Relaxed structures: AlN

A uniaxial stress strained AlN along [11-20]. Positive strain is tensile. The atoms and the rest of the lattice relaxed, so that the only stress is the imposed one.

AlN (P63mc), +1% uniaxial strain along [11-20], relaxed in PBEsol (Quantum ESPRESSO):
{"group": "Cmc2_1", "cell": {"a": 3.146, "b": 5.379, "c": 4.978}, "sites": [["Al", "4a", 0, 0.3329, 0.0014], ["N", "4a", 0, 0.3321, 0.6186]]}

AlN (P63mc), +2% uniaxial strain along [11-20], relaxed in PBEsol (Quantum ESPRESSO):
{"group": "Cmc2_1", "cell": {"a": 3.177, "b": 5.362, "c": 4.967}, "sites": [["Al", "4a", 0, 0.3326, 0.0019], ["N", "4a", 0, 0.3307, 0.6181]]}

AlN (P63mc), +3% uniaxial strain along [11-20], relaxed in PBEsol (Quantum ESPRESSO):
{"group": "Cmc2_1", "cell": {"a": 3.208, "b": 5.344, "c": 4.955}, "sites": [["Al", "4a", 0, 0.3322, 0.0025], ["N", "4a", 0, 0.3294, 0.6175]]}

AlN (P63mc), +3% uniaxial strain along [11-20], relaxed in PBE (VASP):
{"group": "Cmc2_1", "cell": {"a": 3.222, "b": 5.37, "c": 4.985}, "sites": [["Al", "4a", 0, 0.3323, 0.0022], ["N", "4a", 0, 0.3295, 0.6178]]}

AlN (P63mc), +3% uniaxial strain along [11-20], other dimensions held, relaxed in PBEsol (Quantum ESPRESSO):
{"group": "Cmc2_1", "cell": {"a": 3.208, "b": 5.395, "c": 4.989}, "sites": [["Al", "4a", 0, 0.3325, 0.0021], ["N", "4a", 0, 0.3305, 0.6179]]}

AlN (P63mc), +3% uniaxial strain along [11-20], other dimensions held, relaxed in PBE (VASP):
{"group": "Cmc2_1", "cell": {"a": 3.222, "b": 5.419, "c": 5.016}, "sites": [["Al", "4a", 0, 0.3326, 0.0019], ["N", "4a", 0, 0.3305, 0.6181]]}
